Relaxed structures: TaW4Mo3

One point defect at a time was put into TaW4Mo3: Mo-on-Ta antisite; W vacancy (next to 4 Mo and 4 Ta). The perfect cell has 32 atoms. Its lattice was held, and the atoms relaxed.

A neutral Mo-on-Ta antisite in TaW4Mo3 (Pmmm), 32-atom cell, relaxed in r2SCAN:
{"group": "Fmmm", "cell": {"a": 8.986, "b": 12.701, "c": 17.96}, "sites": [["Mo", "4a", 0, 0, 0], ["Mo", "8c", 0, 0.25, 0.25], ["Mo", "8i", 0, 0, 0.2498], ["Mo", "16j", 0.25, 0.25, 0.1255], ["Mo", "16n", 0.2498, 0, 0.1257], ["Ta", "4b", 0, 0, 0.5], ["Ta", "8h", 0, 0.2498, 0.5], ["W", "16k", 0.25, 0.125, 0.25], ["W", "16m", 0, 0.124, 0.1265], ["W", "16m", 0, 0.1253, 0.3729], ["W", "16o", 0.2479, 0.1242, 0]]}

A neutral Mo-on-Ta antisite in TaW4Mo3 (Pmmm), 32-atom cell, relaxed in PBEsol:
{"group": "Fmmm", "cell": {"a": 8.937, "b": 12.632, "c": 17.856}, "sites": [["Mo", "4a", 0, 0, 0], ["Mo", "8c", 0, 0.25, 0.25], ["Mo", "8i", 0, 0, 0.2499], ["Mo", "16j", 0.25, 0.25, 0.1256], ["Mo", "16n", 0.2497, 0, 0.1257], ["Ta", "4b", 0, 0, 0.5], ["Ta", "8h", 0, 0.2499, 0.5], ["W", "16k", 0.25, 0.125, 0.25], ["W", "16m", 0, 0.1241, 0.1264], ["W", "16m", 0, 0.1253, 0.373], ["W", "16o", 0.248, 0.1243, 0]]}

A neutral W vacancy (next to 4 Mo and 4 Ta) in TaW4Mo3 (Pmmm), 32-atom cell, relaxed in r2SCAN:
{"group": "Fmmm", "cell": {"a": 8.986, "b": 12.701, "c": 17.96}, "sites": [["Mo", "16k", 0.25, 0.1254, 0.25], ["Mo", "16m", 0, 0.1245, 0.3745], ["Mo", "16m", 0, 0.125, 0.1248], ["Ta", "16o", 0.2437, 0.1229, 0], ["W", "4b", 0, 0, 0.5], ["W", "8c", 0, 0.25, 0.25], ["W", "8h", 0, 0.2495, 0.5], ["W", "8i", 0, 0, 0.2501], ["W", "16j", 0.25, 0.25, 0.1268], ["W", "16n", 0.2483, 0, 0.1279]]}

A neutral W vacancy (next to 4 Mo and 4 Ta) in TaW4Mo3 (Pmmm), 32-atom cell, relaxed in PBEsol:
{"group": "Fmmm", "cell": {"a": 8.937, "b": 12.632, "c": 17.856}, "sites": [["Mo", "16k", 0.25, 0.1254, 0.25], ["Mo", "16m", 0, 0.1244, 0.3744], ["Mo", "16m", 0, 0.1249, 0.1248], ["Ta", "16o", 0.2436, 0.1229, 0], ["W", "4b", 0, 0, 0.5], ["W", "8c", 0, 0.25, 0.25], ["W", "8h", 0, 0.2491, 0.5], ["W", "8i", 0, 0, 0.25], ["W", "16j", 0.25, 0.25, 0.1267], ["W", "16n", 0.2483, 0, 0.1278]]}
